HfZrMoRh (P4mm)

The starting structure is a calculated one from the Alexandria database (agm005190349).

We optimised the atoms and lattice with plane-wave r2SCAN in our DFT code, keeping the symmetry. For comparison we relaxed it with the hybrid HSE06 (our DFT code), PBEsol (our DFT code) and the machine-learned potential PET-OMat-S.

Computing times, on virtual CPUs of a shared AMD EPYC server
Method | k-points | One run
r2SCAN (our DFT code) | 11×11×6 | 49 s on 1 CPU
r2SCAN (VASP) | 11×11×6 | not given
PBEsol (our DFT code) | 11×11×6 | 27 s on 1 CPU
mBEEF (VASP) | 11×11×6 | not given
r2SCAN+SOC (our DFT code) | 11×11×6 | 2.8 min on 1 CPU
HSE06 (our DFT code) | 9×9×5 | 64 s on 4 CPUs
PET-OMat-S | n/a | under 1 s on 1 CPU
One run is the wall time to compute the 4-atom cell from scratch, at fixed geometry with those k-points, plus any analysis of its bands, orbitals and charges, which differs between methods.

HSE06 tends to make a metal's bands too wide and its moments too large, so a GGA is often nearer to measurement. The density of states is a broadened average over interpolated bands, and can be 20% or more from the value at the Fermi level itself.

The crystal is tetragonal (P4mm). Its primitive cell in JSON:
{"lattice_angstrom": [[3.2899, 0.0, 0.0], [0.0, 3.2899, 0.0], [0.0, 0.0, 6.5949]], "species": ["Zr", "Mo", "Rh", "Hf"], "fractional": [[0.0, 0.0, 0.4982], [0.5, 0.5, 0.2485], [0.5, 0.5, 0.7529], [0.0, 0.0, 0.0001]]}

Property | Method and value
Formation energy (eV/atom) | r2SCAN gives −0.503, HSE06 gives −0.552, PBEsol gives −0.475, PET-OMat-S gives −0.482
Volume per atom (Å³) | r2SCAN gives 17.85, HSE06 gives 17.76, PBEsol gives 17.40, PET-OMat-S gives 18.00
Bulk modulus (GPa) | HSE06 gives 176, PBEsol gives 179, PET-OMat-S gives 160
Density of states at E_F (states/eV per atom) | r2SCAN gives 0.78, HSE06 gives 0.62, PBEsol gives 0.82
Shear modulus (GPa) | HSE06 gives 50, PBEsol gives 56, PET-OMat-S gives 50
Debye temperature from elasticity (K) | HSE06 gives 275, PBEsol gives 290, PET-OMat-S gives 275

It has no band gap in r2SCAN. It has none in HSE06 either.

At 0 K, r2SCAN finds no imaginary vibration at the zone centre.